Relaxed structures: HfTa4C5

A uniaxial stress strained HfTa4C5 along [001]. Positive strain is tensile. Indices refer to the conventional cell of the ordered crystal (Immm). On the cubic axes of the simpler crystal in which Hf and Ta aren't told apart, [001] is of the type <110>. The atoms and the rest of the lattice relaxed, so that the only stress is the imposed one.

HfTa4C5 (Immm), -1% uniaxial strain along [001], relaxed in r2SCAN (VASP):
{"group": "Immm", "cell": {"a": 3.189, "b": 4.507, "c": 15.73}, "sites": [["C", "2d", 0, 0.5, 0], ["C", "4j", 0, 0.5, 0.1998], ["C", "4j", 0, 0.5, 0.3976], ["Hf", "2a", 0, 0, 0], ["Ta", "4i", 0, 0, 0.2017], ["Ta", "4i", 0, 0, 0.3986]]}

HfTa4C5 (Immm), -1% uniaxial strain along [001], relaxed in PBE (GPAW):
{"group": "Immm", "cell": {"a": 3.198, "b": 4.518, "c": 15.777}, "sites": [["C", "2d", 0, 0.5, 0], ["C", "4j", 0, 0.5, 0.1998], ["C", "4j", 0, 0.5, 0.3971], ["Hf", "2a", 0, 0, 0], ["Ta", "4i", 0, 0, 0.2017], ["Ta", "4i", 0, 0, 0.3987]]}

HfTa4C5 (Immm), -0.5% uniaxial strain along [001], relaxed in r2SCAN (VASP):
{"group": "Immm", "cell": {"a": 3.183, "b": 4.505, "c": 15.81}, "sites": [["C", "2d", 0, 0.5, 0], ["C", "4j", 0, 0.5, 0.1998], ["C", "4j", 0, 0.5, 0.3976], ["Hf", "2a", 0, 0, 0], ["Ta", "4i", 0, 0, 0.2017], ["Ta", "4i", 0, 0, 0.3986]]}

HfTa4C5 (Immm), -0.5% uniaxial strain along [001], relaxed in PBE (GPAW):
{"group": "Immm", "cell": {"a": 3.192, "b": 4.516, "c": 15.857}, "sites": [["C", "2d", 0, 0.5, 0], ["C", "4j", 0, 0.5, 0.1998], ["C", "4j", 0, 0.5, 0.3971], ["Hf", "2a", 0, 0, 0], ["Ta", "4i", 0, 0, 0.2017], ["Ta", "4i", 0, 0, 0.3986]]}

HfTa4C5 (Immm), +0.5% uniaxial strain along [001], relaxed in r2SCAN (VASP):
{"group": "Immm", "cell": {"a": 3.173, "b": 4.499, "c": 15.969}, "sites": [["C", "2d", 0, 0.5, 0], ["C", "4j", 0, 0.5, 0.1999], ["C", "4j", 0, 0.5, 0.3975], ["Hf", "2a", 0, 0, 0], ["Ta", "4i", 0, 0, 0.2017], ["Ta", "4i", 0, 0, 0.3985]]}

HfTa4C5 (Immm), +0.5% uniaxial strain along [001], relaxed in PBE (GPAW):
{"group": "Immm", "cell": {"a": 3.181, "b": 4.511, "c": 16.016}, "sites": [["C", "2d", 0, 0.5, 0], ["C", "4j", 0, 0.5, 0.1999], ["C", "4j", 0, 0.5, 0.3971], ["Hf", "2a", 0, 0, 0], ["Ta", "4i", 0, 0, 0.2017], ["Ta", "4i", 0, 0, 0.3985]]}

HfTa4C5 (Immm), +1% uniaxial strain along [001], relaxed in r2SCAN (VASP):
{"group": "Immm", "cell": {"a": 3.168, "b": 4.495, "c": 16.048}, "sites": [["C", "2d", 0, 0.5, 0], ["C", "4j", 0, 0.5, 0.1999], ["C", "4j", 0, 0.5, 0.3975], ["Hf", "2a", 0, 0, 0], ["Ta", "4i", 0, 0, 0.2017], ["Ta", "4i", 0, 0, 0.3984]]}

HfTa4C5 (Immm), +1% uniaxial strain along [001], relaxed in PBE (GPAW):
{"group": "Immm", "cell": {"a": 3.176, "b": 4.508, "c": 16.096}, "sites": [["C", "2d", 0, 0.5, 0], ["C", "4j", 0, 0.5, 0.1999], ["C", "4j", 0, 0.5, 0.3971], ["Hf", "2a", 0, 0, 0], ["Ta", "4i", 0, 0, 0.2017], ["Ta", "4i", 0, 0, 0.3985]]}

HfTa4C5 (Immm), +1% uniaxial strain along [001], other dimensions held, relaxed in r2SCAN (VASP):
{"group": "Immm", "cell": {"a": 3.178, "b": 4.502, "c": 16.048}, "sites": [["C", "2d", 0, 0.5, 0], ["C", "4j", 0, 0.5, 0.1999], ["C", "4j", 0, 0.5, 0.3975], ["Hf", "2a", 0, 0, 0], ["Ta", "4i", 0, 0, 0.2017], ["Ta", "4i", 0, 0, 0.3984]]}

HfTa4C5 (Immm), +1% uniaxial strain along [001], other dimensions held, relaxed in PBE (GPAW):
{"group": "Immm", "cell": {"a": 3.187, "b": 4.513, "c": 16.096}, "sites": [["C", "2d", 0, 0.5, 0], ["C", "4j", 0, 0.5, 0.1999], ["C", "4j", 0, 0.5, 0.3971], ["Hf", "2a", 0, 0, 0], ["Ta", "4i", 0, 0, 0.2017], ["Ta", "4i", 0, 0, 0.3984]]}
